Relaxed structures from a DFT study of Si (Fd-3m) with Ge on 1.85% of the Si sites (9.2×10²⁰ cm⁻³); periodic array of neutral dopants, at the undoped r2SCAN lattice

They can include metastable forms, forms that only their symmetry keeps from distorting, and reference structures, such as a clean host or a free molecule. Many lattices were held, and may come from another functional.

A doped cell (GeSi53), relaxed in r2SCAN on the undoped crystal's lattice:
{"group": "F-43m", "cell": {"a": 16.333}, "sites": [["Ge", "4b", 0, 0, 0.5], ["Si", "4c", 0.25, 0.25, 0.25], ["Si", "16e", 0.0833, 0.0833, 0.9167], ["Si", "16e", 0.0845, 0.0845, 0.5845], ["Si", "16e", 0.1666, 0.1666, 0.8334], ["Si", "16e", "1/6", "1/6", "1/6"], ["Si", "24f", 0, 0, 0.1666], ["Si", "24g", 0.0834, 0.25, 0.75], ["Si", "48h", 0, 0.1669, 0.6669], ["Si", "48h", 0.0833, 0.0833, 0.25]]}
